Relaxed structures from a DFT study of Pd on Sn's site in SnO (P4/nmm)

They can include metastable forms and reference structures, such as a clean host or a free molecule. Learned potentials proposed many of the starting structures, and made any amorphous part.

A periodic cell (O24PdSn23), relaxed in r2SCAN+rVV10:
48
Lattice="7.5891 -3.7946 4.7668 3.7946 7.5891 -4.7668 -3.7946 7.5891 4.7668" pbc="T T T"
Sn 2.992 6.78 -1.184
Sn 6.628 6.77 -1.168
Sn 2.956 10.301 -1.184
Sn 2.809 2.798 -1.125
O 0.968 3.016 -0.093
O 10.251 4.74 -0.108
O 2.949 4.837 -0.073
O 6.676 4.789 -0.101
O 0.966 6.686 -0.115
O 0.976 10.391 -0.077
O 0.955 14.075 -0.069
O 4.778 2.896 0.013
O 4.807 6.692 0.084
O 2.851 8.522 0.146
O 4.742 10.382 0.097
Sn 1.003 4.788 1.049
Sn 4.725 0.956 1.121
Sn 4.793 4.759 1.12
Sn 8.532 4.769 1.098
Sn 0.91 8.529 1.119
Sn 0.999 12.304 1.083
Sn 4.783 8.544 1.288
Pd 0.674 0.927 1.987
Sn 6.687 -0.984 3.638
Sn 2.765 2.75 3.594
Sn 6.632 2.84 3.56
Sn 2.767 6.604 3.605
Sn 6.631 6.647 3.597
Sn 2.836 10.434 3.613
Sn -0.999 6.689 3.661
Sn 6.683 10.468 3.652
O 6.65 1.012 4.742
O 4.733 2.863 4.699
O -0.875 4.669 4.68
O 2.801 4.686 4.714
O 6.628 4.741 4.718
O 4.67 6.608 4.719
O -0.78 8.55 4.688
O 2.79 8.498 4.729
O 4.734 -0.858 4.779
O 0.936 6.598 4.809
O 6.607 8.475 4.798
O 4.677 10.376 4.782
O 2.885 0.996 4.874
Sn 4.713 4.72 5.849
Sn 4.809 0.988 5.926
Sn 0.928 4.726 5.925
Sn 4.707 8.512 5.892

A periodic cell (O24PdSn23, charge -2), relaxed in r2SCAN+rVV10:
48
Lattice="7.5891 -3.7946 4.7668 3.7946 7.5891 -4.7668 -3.7946 7.5891 4.7668" pbc="T T T"
Sn 2.981 6.766 -1.168
Sn 2.962 10.348 -1.158
Sn 2.795 2.775 -1.139
Sn 6.542 6.812 -1.128
O 0.989 2.98 -0.062
O 2.937 4.804 -0.077
O 6.628 4.82 -0.064
O 10.292 4.763 -0.051
O 0.997 6.676 -0.09
O 0.935 10.417 -0.057
O 0.938 14.066 -0.078
O 4.778 2.868 -0.011
O 8.473 2.847 0.061
O 4.747 6.684 0.146
O 2.856 8.557 0.106
O 6.621 8.557 0.23
O 4.73 10.41 0.164
Sn 4.709 0.94 1.111
Sn 4.749 4.729 1.135
Sn 1.016 4.754 1.069
Sn 8.535 4.812 1.099
Sn 0.92 8.528 1.143
Sn 0.967 12.328 1.106
Sn 4.728 8.553 1.343
Pd 1.21 0.979 2.095
Sn 6.65 2.819 3.547
Sn 6.731 -1.003 3.645
Sn 2.704 2.691 3.637
Sn 2.81 6.606 3.598
Sn 6.607 6.642 3.622
Sn -1.018 6.685 3.633
Sn 2.85 10.453 3.609
Sn 6.67 10.499 3.691
O 4.712 -0.833 4.713
O 4.693 2.786 4.665
O -0.888 4.688 4.739
O 2.796 4.655 4.693
O 6.602 4.708 4.74
O -0.822 8.525 4.685
O 2.837 8.521 4.728
O 6.674 1.002 4.758
O 0.975 6.604 4.769
O 4.681 6.584 4.783
O 6.567 8.495 4.806
Sn 4.811 0.962 5.935
Sn 4.688 4.671 5.858
Sn 0.932 4.763 5.94
Sn 4.696 8.524 5.929

A periodic cell (O24PdSn23, charge -4), relaxed in r2SCAN+rVV10:
48
Lattice="7.5891 -3.7946 4.7668 3.7946 7.5891 -4.7668 -3.7946 7.5891 4.7668" pbc="T T T"
Sn 6.466 6.841 -1.359
Sn 3.04 6.808 -1.319
Sn 3.039 10.269 -1.327
Sn 2.774 2.838 -1.097
O 0.932 2.973 -0.053
O 10.316 4.691 -0.058
O 0.949 14.067 -0.091
O 4.767 2.884 0.04
O 6.671 4.711 0.036
O 4.775 6.631 0.027
O 0.886 6.678 0.026
O 2.835 8.534 0.034
O 0.927 10.441 0.005
O 4.763 10.423 0.037
O 8.514 2.782 0.06
O 2.898 4.735 0.072
Sn 4.668 0.958 1.126
Sn 0.982 4.767 1.104
Sn 8.55 4.791 1.117
Sn 0.932 8.55 1.143
Sn 1.031 12.322 1.115
Sn 4.763 4.751 1.175
Sn 4.772 8.539 1.187
Pd 0.93 0.925 1.962
Sn 2.638 2.622 3.394
Sn 6.626 2.842 3.636
Sn -0.997 6.659 3.648
Sn 6.651 6.685 3.649
Sn 6.666 -1.022 3.68
Sn 2.808 6.617 3.66
Sn 6.677 10.447 3.678
Sn 2.853 10.457 3.677
O 6.615 4.79 4.747
O -0.832 8.547 4.656
O 2.884 0.949 4.797
O 6.633 0.975 4.765
O 4.795 2.847 4.8
O -0.872 4.752 4.801
O 2.826 4.791 4.792
O 0.949 6.629 4.821
O 4.721 6.661 4.766
O 2.795 8.528 4.8
O 4.819 -0.902 4.858
O 6.609 8.518 4.865
Sn 4.789 0.955 5.945
Sn 4.684 4.701 5.879
Sn 0.951 4.745 5.951
Sn 4.724 8.528 5.984

A periodic cell (O24PdSn23, charge -3, atomic moments summing to 0.7 μB), relaxed in r2SCAN+rVV10:
48
Lattice="7.5891 -3.7946 4.7668 3.7946 7.5891 -4.7668 -3.7946 7.5891 4.7668" pbc="T T T"
Sn 3.01 6.785 -1.217
Sn 6.527 6.799 -1.213
Sn 3.006 10.304 -1.223
Sn 2.79 2.807 -1.116
O 0.968 2.99 -0.055
O 10.301 4.742 -0.062
O 0.942 14.06 -0.08
O 4.777 2.871 0.022
O 2.929 4.779 -0.007
O 6.65 4.774 -0.011
O 0.971 6.683 -0.041
O 0.936 10.416 -0.035
O 8.501 2.824 0.075
O 4.767 6.657 0.117
O 2.856 8.55 0.107
O 6.651 8.548 0.13
O 4.759 10.423 0.116
Sn 4.688 0.948 1.13
Sn 1.009 4.765 1.094
Sn 8.55 4.809 1.113
Sn 0.998 12.318 1.108
Sn 4.756 4.736 1.171
Sn 0.928 8.537 1.151
Sn 4.767 8.552 1.282
Pd 0.985 0.947 2.088
Sn 2.704 2.689 3.541
Sn 6.645 2.836 3.6
Sn 2.814 6.617 3.628
Sn 6.624 6.656 3.639
Sn 6.709 -0.999 3.663
Sn -1.009 6.674 3.65
Sn 2.857 10.455 3.652
Sn 6.676 10.476 3.691
O 4.728 2.818 4.724
O 2.813 4.717 4.73
O -0.83 8.537 4.684
O 4.749 -0.86 4.763
O 6.659 1.002 4.777
O -0.876 4.707 4.767
O 6.604 4.74 4.756
O 0.969 6.62 4.795
O 4.699 6.617 4.788
O 2.827 8.527 4.772
O 6.582 8.498 4.833
Sn 4.8 0.96 5.943
Sn 4.677 4.686 5.874
Sn 0.942 4.758 5.948
Sn 4.715 8.532 5.968

A periodic cell (O24PdSn23, charge -1, atomic moments summing to 1 μB), relaxed in r2SCAN+rVV10:
48
Lattice="7.5891 -3.7946 4.7668 3.7946 7.5891 -4.7668 -3.7946 7.5891 4.7668" pbc="T T T"
Sn 2.865 6.664 -1.172
Sn 6.654 6.684 -1.18
Sn 2.852 10.42 -1.176
Sn 2.863 2.85 -1.102
O 4.791 2.895 0.046
O 0.969 2.996 -0.035
O 10.285 4.733 0.011
O 2.905 4.795 0.012
O 6.663 4.786 -0.037
O 0.959 6.643 -0.012
O 4.767 6.682 -0.024
O 2.841 8.54 0
O 0.949 10.447 -0.007
O 4.746 10.399 -0.03
O 2.892 12.282 0.014
O 0.949 14.074 -0.022
O 8.48 2.813 0.073
Pd 0.96 0.951 0.792
Sn 0.963 4.756 1.148
Sn 4.78 4.788 1.141
Sn 0.947 8.54 1.148
Sn 4.749 0.949 1.176
Sn 8.515 4.766 1.179
Sn 4.75 8.548 1.157
Sn 0.967 12.321 1.171
Sn 2.827 2.817 3.559
Sn 6.644 2.841 3.61
Sn 2.813 6.621 3.622
Sn 6.622 6.659 3.64
Sn 2.85 10.434 3.636
Sn 6.641 -0.96 3.673
Sn -0.946 6.637 3.668
Sn 6.62 10.426 3.695
O 4.732 2.857 4.723
O 2.836 4.695 4.73
O -0.791 8.545 4.743
O 4.712 -0.888 4.803
O 2.844 0.977 4.769
O 6.62 0.982 4.794
O 6.638 4.751 4.772
O 0.975 6.591 4.822
O 4.704 6.614 4.777
O 2.82 8.515 4.762
O 6.587 8.506 4.845
Sn 4.734 0.989 5.926
Sn 0.966 4.697 5.923
Sn 4.722 4.719 5.906
Sn 4.698 8.512 5.956

A periodic cell (O24PdSn23, charge -2), relaxed in r2SCAN+rVV10:
48
Lattice="7.5891 -3.7946 4.7668 3.7946 7.5891 -4.7668 -3.7946 7.5891 4.7668" pbc="T T T"
Sn 2.82 2.817 -1.19
Sn 2.865 6.674 -1.113
Sn 2.834 10.422 -1.114
Sn 6.538 6.814 -1.018
O 1.008 2.943 -0.119
O 6.616 4.861 -0.065
O 0.937 14.113 -0.12
O 4.815 2.887 -0.029
O 2.921 4.756 -0.011
O 10.244 4.771 -0.045
O 0.965 6.606 0.007
O 0.901 10.468 0.008
O 2.865 12.315 0.015
O 8.417 2.867 0.066
O 4.694 6.694 0.15
O 2.788 8.552 0.053
O 4.672 10.408 0.14
O 6.576 8.581 0.373
Sn 4.799 0.937 1.08
Sn 0.992 4.641 1.131
Sn 8.517 4.807 1.12
Sn 0.934 12.427 1.144
Sn 4.75 4.714 1.153
Sn 0.902 8.524 1.164
Sn 4.64 8.559 1.348
Pd 2.187 0.95 1.921
Sn 6.716 -1.011 3.646
Sn 6.657 2.767 3.591
Sn 2.816 6.547 3.567
Sn -1.005 6.649 3.592
Sn 2.849 10.481 3.569
Sn 2.719 2.696 3.74
Sn 6.602 6.664 3.655
Sn 6.651 10.524 3.688
O -0.734 8.528 4.525
O 2.856 8.495 4.59
O 4.666 -0.815 4.743
O 4.717 2.761 4.712
O 6.625 4.707 4.748
O 6.662 0.93 4.793
O 2.821 4.617 4.755
O 0.997 6.566 4.751
O 4.683 6.561 4.783
O 6.532 8.552 4.817
Sn 4.718 4.677 5.892
Sn 4.649 8.536 5.891
Sn 4.804 0.949 5.994
Sn 0.911 4.766 5.958

A periodic cell (O24PdSn23, charge -2), relaxed in r2SCAN+rVV10:
48
Lattice="7.5891 -3.7946 4.7668 3.7946 7.5891 -4.7668 -3.7946 7.5891 4.7668" pbc="T T T"
Sn 2.804 2.799 -1.199
Sn 2.919 6.642 -1.219
Sn 6.678 6.664 -1.121
Sn 3.004 10.299 -1.12
O 0.901 3.043 -0.28
O 10.298 4.719 -0.158
O 0.948 6.689 -0.192
O 2.88 4.775 -0.064
O 1.019 10.347 -0.081
O 0.95 14.008 -0.102
O 4.785 2.896 -0.05
O 6.726 4.739 -0.02
O 4.798 6.595 -0.002
O 2.909 8.434 0.063
O 6.649 8.491 0.177
O 4.732 10.33 0.314
Sn 0.931 4.785 1.034
Sn 4.645 0.986 1.137
Sn 4.756 4.712 1.102
Sn 8.64 4.727 1.126
Sn 0.948 8.476 1.109
Sn 1 12.281 1.073
Sn 4.739 8.417 1.309
Pd 1.089 2.16 1.876
Sn 6.584 2.852 3.525
Sn 6.624 -1.014 3.556
Sn 2.719 6.614 3.597
Sn 6.627 6.592 3.604
Sn -1.02 6.731 3.642
Sn 2.885 10.408 3.622
Sn 6.693 10.435 3.655
Sn 2.706 2.721 3.768
O 6.576 1.03 4.686
O 4.643 2.856 4.718
O -0.843 4.641 4.659
O 2.708 4.682 4.729
O 4.645 6.568 4.705
O 2.796 8.504 4.747
O -0.886 8.602 4.695
O 4.765 -0.901 4.811
O 6.588 4.723 4.775
O 0.89 6.646 4.824
O 6.61 8.391 4.812
O 4.751 10.335 4.812
Sn 4.67 4.725 5.879
Sn 4.699 8.464 5.905
Sn 4.816 0.944 5.955
Sn 0.885 4.749 5.974

A periodic cell (O24PdSn23, charge -4), relaxed in r2SCAN+rVV10:
48
Lattice="7.5891 -3.7946 4.7668 3.7946 7.5891 -4.7668 -3.7946 7.5891 4.7668" pbc="T T T"
Sn 6.4 6.871 -1.462
Sn 2.962 6.747 -1.228
Sn 2.923 10.336 -1.23
Sn 2.807 2.874 -1.131
O 0.984 2.993 -0.066
O 1.023 14.075 -0.051
O 4.801 6.643 0.015
O 0.885 6.682 -0.003
O 0.973 10.435 0.004
O 4.717 2.912 0.074
O 6.675 4.637 0.106
O 10.399 4.653 0.081
O 2.902 4.827 0.063
O 2.85 8.516 0.07
O 8.68 6.631 0.179
Sn 4.62 0.961 1.129
Sn 0.974 4.766 1.102
Sn 1.058 12.325 1.143
Sn 4.788 4.773 1.201
Sn 8.543 4.765 1.175
Sn 0.923 8.542 1.155
Sn 4.827 8.543 1.153
Pd 0.846 0.831 1.905
Sn 2.489 2.491 3.206
Sn 6.584 2.85 3.637
Sn -0.967 6.645 3.625
Sn 6.659 6.7 3.637
Sn 6.675 -1.06 3.749
Sn 2.808 6.625 3.706
Sn 2.843 10.449 3.71
Sn 6.732 10.461 3.72
O -0.776 8.56 4.537
O 2.933 0.942 4.716
O 6.634 4.827 4.731
O 6.637 0.962 4.751
O 0.983 2.812 4.759
O -0.864 4.669 4.77
O 0.9 6.603 4.85
O 4.754 6.724 4.751
O 4.748 10.338 4.803
O 4.875 2.877 4.89
O 2.861 4.881 4.893
O 2.749 8.53 4.861
O 6.672 8.526 4.89
Sn 4.782 0.954 5.919
Sn 4.72 4.719 5.909
Sn 0.986 4.708 5.954
Sn 4.749 8.535 5.993

A periodic cell (O50PdSn49, charge -2), relaxed in r2SCAN+rVV10:
100
Lattice="0 -11.3837 4.7668 -7.5891 3.7946 9.5336 -11.3837 3.7946 -4.7668" pbc="T T T"
Sn -8.503 -0.94 -1.154
Sn -12.303 -0.97 -1.144
Sn -12.283 2.852 -1.118
Sn -8.627 2.974 -1.033
O -10.375 -4.611 -0.083
O -8.463 -2.798 0.014
O -4.741 -2.812 0.007
O -10.39 -0.957 -0.017
O -6.612 -0.892 0.027
O -12.292 0.933 0.024
O -8.539 1.011 -0.023
O -4.728 1.005 0.011
O -14.224 2.808 -0.015
O -12.329 -2.813 0.054
O -2.864 -0.949 0.054
O -10.457 2.849 0.161
Sn -6.625 -6.639 1.106
Sn -10.382 -2.903 1.145
Sn -14.222 0.931 1.146
Sn -6.624 0.998 1.133
Sn -6.627 -2.842 1.159
Sn -2.843 -2.821 1.172
Sn -10.417 0.896 1.182
Sn -2.776 0.979 1.158
Sn -14.246 4.72 1.167
Pd -9.241 -6.663 1.929
Sn -4.694 -8.499 3.609
Sn -12.295 -4.791 3.647
Sn -4.748 -4.755 3.597
Sn -8.533 -0.973 3.598
Sn -4.75 -0.972 3.625
Sn -12.314 -0.947 3.624
Sn -12.303 2.823 3.645
Sn -16.108 2.857 3.647
Sn -8.518 2.857 3.641
Sn -0.855 -8.591 3.675
Sn -8.653 -4.892 3.724
O -1.062 -10.418 4.716
O -6.66 -8.462 4.734
O -6.686 -4.803 4.73
O -8.574 -2.915 4.733
O -17.967 6.519 4.673
O -2.838 -8.478 4.808
O -12.344 -6.664 4.824
O -4.716 -6.612 4.77
O -14.218 -4.762 4.772
O -2.834 -4.726 4.757
O -4.771 -2.871 4.787
O -12.312 -2.844 4.765
O -10.402 -0.953 4.766
O -6.666 -0.988 4.784
O -14.216 -0.931 4.776
O -12.292 0.934 4.801
O -8.517 0.95 4.75
O -4.749 0.922 4.775
O -16.116 0.972 4.809
O -14.184 2.829 4.779
O -10.399 2.837 4.801
O -6.626 2.847 4.79
O -16.056 4.701 4.8
O -12.295 4.711 4.776
O -10.482 -4.776 4.926
O -8.566 -6.641 5.107
Sn -2.819 -6.621 5.928
Sn -6.675 -2.889 5.897
Sn -14.215 -2.848 5.915
Sn -10.439 -2.825 5.946
Sn -10.395 0.944 5.944
Sn -6.645 0.934 5.936
Sn -14.202 4.75 5.935
Sn -17.987 4.822 5.919
Sn -6.581 -6.632 5.985
Sn -14.207 0.953 5.956
Sn -10.507 -6.659 6.105
Sn -4.731 -8.546 8.387
Sn -12.327 -4.765 8.376
Sn -16.141 -4.736 8.369
Sn -8.533 -4.736 8.421
Sn -4.735 -4.713 8.407
Sn -16.145 -0.952 8.366
Sn -12.338 -0.91 8.373
Sn -8.532 -0.892 8.409
Sn -12.293 2.879 8.409
Sn -8.451 2.932 8.447
O -15.901 -2.846 9.275
O -12.3 -2.842 9.441
O -4.732 -6.63 9.526
O -14.169 -4.801 9.535
O -8.548 -2.827 9.539
O -14.183 -0.896 9.541
O -10.449 -0.918 9.536
O -6.637 -0.919 9.531
O -8.516 -6.635 9.578
O -10.431 -4.749 9.555
O -6.636 -4.722 9.563
O -8.56 0.96 9.588
Sn -10.426 -6.638 10.73
Sn -6.616 -6.633 10.713
Sn -10.456 -2.826 10.671
Sn -6.643 -2.804 10.712

A periodic cell (O50PdSn49, charge -2), relaxed in r2SCAN+rVV10:
100
Lattice="0 -11.3837 4.7668 -7.5891 3.7946 9.5336 -11.3837 3.7946 -4.7668" pbc="T T T"
Sn -12.353 -0.932 -1.214
Sn -8.483 -0.935 -1.211
Sn -12.297 2.869 -1.149
Sn -8.538 2.885 -1.137
O -10.439 -4.512 -0.277
O -10.413 -0.896 -0.144
O -12.381 -2.764 -0.019
O -8.476 -2.786 -0.033
O -4.739 -2.829 0.006
O -2.837 -0.966 0.047
O -6.591 -0.913 -0.016
O -12.335 0.963 -0.018
O -8.49 0.964 -0.022
O -4.698 0.975 -0.011
O -14.241 2.848 -0.027
O -10.413 2.818 0.031
Sn -6.72 -6.617 1.146
Sn -10.421 -2.816 1.068
Sn -6.648 -2.82 1.144
Sn -10.414 0.904 1.107
Sn -14.232 0.959 1.134
Sn -6.598 0.959 1.134
Sn -2.763 0.985 1.141
Sn -2.847 -2.846 1.157
Sn -14.257 4.729 1.169
Pd -10.347 -5.434 1.907
Sn -0.949 -8.551 3.583
Sn -4.712 -8.508 3.615
Sn -4.781 -4.721 3.589
Sn -12.308 -0.953 3.569
Sn -8.563 -0.953 3.58
Sn -4.762 -0.954 3.596
Sn -12.339 2.842 3.617
Sn -16.11 2.87 3.621
Sn -8.533 2.853 3.628
Sn -12.171 -4.872 3.685
Sn -8.657 -4.848 3.742
O -1.077 -10.38 4.652
O -14.172 -4.795 4.71
O -2.876 -4.689 4.726
O -12.254 -2.902 4.686
O -8.615 -2.878 4.733
O -10.44 -0.92 4.747
O -18.029 6.498 4.688
O -6.607 -8.51 4.774
O -2.868 -8.451 4.798
O -4.752 -6.58 4.765
O -6.714 -4.748 4.755
O -4.785 -2.838 4.784
O -14.188 -0.976 4.752
O -6.68 -0.965 4.756
O -16.103 0.946 4.771
O -4.767 0.939 4.755
O -12.328 0.952 4.756
O -8.538 0.96 4.762
O -14.213 2.838 4.772
O -10.435 2.848 4.762
O -6.636 2.858 4.772
O -16.083 4.72 4.788
O -12.333 4.733 4.774
O -12.304 -6.701 4.898
O -8.534 -6.687 4.927
O -10.429 -4.796 5.087
Sn -2.829 -6.586 5.904
Sn -14.183 -2.887 5.88
Sn -6.685 -2.843 5.902
Sn -14.211 0.938 5.929
Sn -6.654 0.949 5.925
Sn -10.435 0.96 5.922
Sn -14.232 4.748 5.933
Sn -18.022 4.788 5.898
Sn -6.599 -6.643 5.959
Sn -10.454 -2.801 5.972
Sn -10.433 -6.731 6.09
Sn -4.725 -8.55 8.368
Sn -16.195 -4.659 8.429
Sn -12.366 -4.739 8.405
Sn -8.548 -4.732 8.405
Sn -4.726 -4.736 8.388
Sn -16.132 -0.979 8.354
Sn -12.367 -0.933 8.389
Sn -8.55 -0.922 8.387
Sn -12.275 2.861 8.395
Sn -8.477 2.925 8.428
O -4.717 -6.653 9.533
O -6.636 -4.736 9.525
O -16.027 -2.8 9.454
O -12.364 -2.845 9.52
O -8.548 -2.834 9.54
O -10.468 -0.953 9.515
O -6.63 -0.942 9.504
O -8.539 -6.633 9.553
O -14.225 -4.763 9.561
O -10.449 -4.733 9.55
O -14.204 -0.895 9.566
O -8.576 0.913 9.563
Sn -10.443 -6.637 10.712
Sn -6.627 -6.635 10.694
Sn -10.47 -2.828 10.687
Sn -6.638 -2.818 10.686

A periodic cell (O24PdSn23, charge -2), relaxed in r2SCAN+rVV10:
48
Lattice="7.5891 -3.7946 4.7668 3.7946 7.5891 -4.7668 -3.7946 7.5891 4.7668" pbc="T T T"
Sn 2.872 2.792 -1.213
Sn 6.69 6.63 -1.194
Sn 2.935 6.673 -1.152
Sn 2.964 10.306 -0.92
O 0.992 2.987 -0.252
O 6.728 4.742 -0.07
O 2.942 4.757 -0.052
O 0.977 6.673 -0.126
O 0.995 14.018 -0.084
O 4.828 2.882 -0.038
O 4.831 6.621 0.001
O 6.674 8.491 0.014
O 1.031 10.348 -0.011
O 2.963 12.215 0.009
O 2.92 8.449 0.209
O 4.819 10.335 0.226
Sn 4.704 0.955 1.099
Sn 0.97 4.689 1.07
Sn 4.808 4.718 1.097
Sn 8.688 4.766 1.103
Sn 0.998 12.323 1.142
Sn 0.93 8.434 1.183
Sn 4.859 8.433 1.288
Pd 0.188 2.022 1.724
Sn 6.702 -0.995 3.511
Sn 6.651 2.832 3.517
Sn 2.739 2.731 3.567
Sn 2.8 6.607 3.575
Sn 6.67 6.598 3.605
Sn -0.977 6.687 3.635
Sn 2.924 10.41 3.617
Sn 6.75 10.418 3.644
O 6.584 -2.865 4.585
O -0.778 8.56 4.618
O 4.783 -0.919 4.697
O 6.654 0.986 4.673
O 4.72 2.824 4.665
O 2.798 4.675 4.671
O 6.632 4.711 4.745
O 4.707 6.575 4.712
O 2.843 8.501 4.744
O 0.963 6.595 4.791
O 6.653 8.416 4.808
O 4.789 10.354 4.785
Sn 4.712 4.674 5.833
Sn 4.82 0.935 5.86
Sn 4.749 8.483 5.902
Sn 1.005 4.739 5.956

A periodic cell (O50PdSn49, charge -2), relaxed in r2SCAN+rVV10:
100
Lattice="0 -11.3837 4.7668 -7.5891 3.7946 9.5336 -11.3837 3.7946 -4.7668" pbc="T T T"
Sn -8.511 -0.969 -1.152
Sn -12.344 -0.932 -1.18
Sn -8.547 2.848 -1.133
Sn -12.298 2.907 -1.098
O -10.431 -4.57 -0.218
O -10.43 -0.924 -0.075
O -12.375 -2.785 -0.012
O -8.485 -2.818 0.027
O -4.733 -2.828 0.026
O -6.601 -0.926 0.007
O -8.511 0.948 0.01
O -12.337 0.963 0.007
O -4.718 0.975 -0.009
O -14.242 2.854 0.028
O -2.831 -0.963 0.06
O -10.415 2.824 0.066
Sn -10.461 -2.886 1.127
Sn -10.425 0.895 1.144
Sn -6.601 0.956 1.147
Sn -6.702 -6.635 1.171
Sn -6.638 -2.82 1.18
Sn -2.852 -2.837 1.186
Sn -14.231 0.941 1.157
Sn -2.743 1.006 1.157
Sn -14.29 4.691 1.264
Pd -11.205 -5.539 1.78
Sn -4.73 -8.522 3.613
Sn -0.941 -8.536 3.571
Sn -8.687 -4.814 3.634
Sn -4.78 -4.732 3.606
Sn -12.319 -0.966 3.627
Sn -8.555 -0.965 3.611
Sn -4.751 -0.953 3.621
Sn -12.328 2.829 3.647
Sn -8.53 2.829 3.655
Sn -16.123 2.86 3.655
Sn -12.254 -4.853 3.892
O -1.06 -10.394 4.626
O -18.032 6.486 4.708
O -6.635 -8.521 4.77
O -2.87 -8.466 4.767
O -8.554 -6.671 4.836
O -4.761 -6.606 4.777
O -14.192 -4.797 4.807
O -6.692 -4.747 4.758
O -2.87 -4.712 4.754
O -12.293 -2.896 4.799
O -8.599 -2.864 4.768
O -4.765 -2.846 4.796
O -14.206 -0.972 4.803
O -6.664 -0.973 4.78
O -10.445 -0.944 4.786
O -16.113 0.942 4.804
O -12.325 0.939 4.786
O -8.538 0.937 4.803
O -4.765 0.938 4.8
O -14.21 2.825 4.79
O -10.428 2.831 4.798
O -6.64 2.843 4.807
O -16.087 4.704 4.829
O -12.321 4.716 4.8
O -12.321 -6.699 5.04
O -10.417 -4.784 5.063
Sn -6.633 -6.627 5.926
Sn -2.832 -6.62 5.912
Sn -6.677 -2.868 5.915
Sn -18.028 4.782 5.928
Sn -14.227 -2.852 5.974
Sn -10.411 -2.804 6.016
Sn -14.218 0.943 5.964
Sn -10.433 0.947 5.96
Sn -6.656 0.926 5.963
Sn -14.227 4.726 5.964
Sn -10.377 -6.728 6.103
Sn -4.735 -8.558 8.41
Sn -12.369 -4.754 8.434
Sn -8.549 -4.737 8.426
Sn -4.734 -4.745 8.42
Sn -16.124 -0.992 8.405
Sn -12.365 -0.938 8.424
Sn -8.554 -0.93 8.422
Sn -12.275 2.863 8.414
Sn -8.477 2.891 8.433
Sn -16.192 -4.679 8.46
O -12.367 -2.858 9.549
O -15.98 -2.824 9.46
O -6.64 -0.949 9.543
O -4.727 -6.659 9.578
O -8.539 -6.643 9.566
O -14.214 -4.792 9.601
O -10.452 -4.741 9.568
O -6.64 -4.746 9.556
O -8.551 -2.84 9.571
O -10.473 -0.962 9.552
O -14.195 -0.899 9.606
O -8.583 0.906 9.592
Sn -10.437 -6.646 10.73
Sn -6.641 -6.644 10.726
Sn -10.468 -2.839 10.718
Sn -6.644 -2.827 10.719

A periodic cell (O24PdSn23, charge -2), relaxed in r2SCAN+rVV10:
48
Lattice="7.5891 -3.7946 4.7668 3.7946 7.5891 -4.7668 -3.7946 7.5891 4.7668" pbc="T T T"
Pd 4.346 8.442 -2.689
Sn 6.503 6.802 -1.154
Sn 2.767 2.799 -1.124
Sn 2.938 6.793 -1.092
Sn 2.928 10.313 -1.131
O 0.96 3.009 -0.051
O 6.587 4.827 -0.068
O 0.961 6.705 -0.066
O 0.917 14.097 -0.054
O 4.73 2.892 0.015
O 2.906 4.847 -0.043
O 10.285 4.778 -0.036
O 0.901 10.416 -0.045
O 2.871 12.271 -0.03
O 8.455 2.865 0.053
O 6.593 8.577 0.133
O 4.728 10.422 0.128
O 4.739 6.71 0.179
O 2.825 8.574 0.213
Sn 4.648 0.963 1.122
Sn 0.971 4.769 1.096
Sn 8.503 4.83 1.1
Sn 0.945 12.343 1.112
Sn 4.732 4.752 1.155
Sn 0.871 8.559 1.186
Sn 4.739 8.585 1.347
Sn 2.708 2.752 3.607
Sn 6.61 2.852 3.576
Sn 2.78 6.646 3.632
Sn -1.056 6.698 3.632
Sn 6.578 6.668 3.634
Sn 2.808 10.46 3.635
Sn 6.699 -0.982 3.652
Sn 6.654 10.512 3.687
O 4.686 -0.839 4.713
O 4.669 2.825 4.698
O 2.778 4.703 4.711
O -0.854 8.542 4.67
O 6.63 1.018 4.775
O 6.562 4.739 4.753
O 0.924 6.619 4.782
O 4.658 6.633 4.803
O 2.789 8.546 4.779
O 6.554 8.527 4.814
Sn 4.752 0.972 5.921
Sn 4.661 4.706 5.879
Sn 0.899 4.766 5.927
Sn 4.681 8.563 5.949

A periodic cell (O24PdSn23, charge -2), relaxed in HSE06:
48
Lattice="7.5891 -3.7946 4.7668 3.7946 7.5891 -4.7668 -3.7946 7.5891 4.7668" pbc="T T T"
Sn 2.819 2.82 -1.178
Sn 2.864 6.665 -1.103
Sn 2.838 10.431 -1.1
Sn 6.547 6.81 -0.997
O 1.003 2.968 -0.131
O 10.22 4.768 -0.064
O 6.611 4.863 -0.071
O 0.932 14.083 -0.139
O 4.819 2.893 -0.022
O 2.924 4.763 -0.002
O 0.967 6.612 -0.002
O 2.789 8.552 0.04
O 0.901 10.464 -0.003
O 2.87 12.312 0.026
O 8.406 2.862 0.074
O 4.694 6.696 0.146
O 4.675 10.411 0.144
O 6.578 8.581 0.377
Sn 4.792 0.936 1.057
Sn 0.986 4.655 1.116
Sn 4.754 4.718 1.141
Sn 8.502 4.803 1.105
Sn 0.905 8.524 1.141
Sn 0.927 12.412 1.127
Sn 4.641 8.557 1.329
Pd 2.21 0.95 1.955
Sn 6.654 2.775 3.608
Sn -1.004 6.645 3.601
Sn 2.82 6.56 3.582
Sn 2.844 10.477 3.587
Sn 6.713 -1.006 3.652
Sn 6.602 6.659 3.663
Sn 6.645 10.512 3.694
Sn 2.73 2.696 3.767
O -0.718 8.527 4.517
O 2.859 8.496 4.606
O 4.722 2.764 4.718
O 2.826 4.616 4.747
O 4.662 -0.814 4.756
O 6.657 0.938 4.789
O 6.623 4.71 4.752
O 1.006 6.562 4.75
O 4.684 6.556 4.786
O 6.52 8.54 4.816
Sn 4.716 4.676 5.875
Sn 0.918 4.77 5.946
Sn 4.65 8.534 5.889
Sn 4.803 0.951 5.983
